Computed properties of CaMnS3 (I4/m)

CaMnS3 was modelled from CaMnO3 (I4/mcm; itself made from SrTiO3 by substitution) by replacing O by S.

How was it computed?
We optimised the atoms and lattice with plane-wave PBE in VASP, keeping the symmetry.

Computing times, on virtual CPUs of a shared server
Method | k-points | One run
PBE (VASP) | 6×6×6 | 2.8 min on 6 CPUs
One run is the wall time to compute the 10-atom cell from scratch, at fixed geometry with those k-points, plus any analysis of its bands, orbitals and charges, which differs between methods.

The cell's proportions changed by 29% as it relaxed. A machine-learned potential finds that this structure, once disturbed, distorts and gains at least 12 meV per atom. The density of states is a broadened average over interpolated bands, and can be 20% or more from the value at the Fermi level itself. The formation energy's elemental references include antiferromagnetic fcc Mn and the S8 molecule. Bulk CaMnS3 was computed with one antiparallel order, which can lower its symmetry. At its relaxed geometry under PBE, the parallel order ends about 80 meV per magnetic atom higher, and no other order was tried.

Where are the atoms?
The crystal is tetragonal (I4/m). Its primitive cell in JSON:
{"lattice_angstrom": [[-2.9308, 2.9308, 5.5122], [2.9308, -2.9308, 5.5122], [2.9308, 2.9308, -5.5122]], "species": ["S", "S", "S", "S", "S", "S", "Ca", "Ca", "Mn", "Mn"], "fractional": [[0.8604, 0.3572, 0.2176], [0.3572, 0.1396, 0.4969], [0.6428, 0.8604, 0.5031], [0.1396, 0.6428, 0.7824], [0.7346, 0.7346, 0.0], [0.2654, 0.2654, 0.0], [0.75, 0.25, 0.5], [0.25, 0.75, 0.5], [0.0, 0.0, 0.0], [0.5, 0.5, 0.0]]}

What does the calculation predict?
Property | PBE
Formation energy (eV/atom) | −1.031
Spin moment per atom (μB) | 0.05
Volume per atom (Å³) | 18.94
Density of states at E_F (states/eV per atom) | 0.22

It has no band gap in PBE, and the states at the Fermi level are mainly Mn d and S p.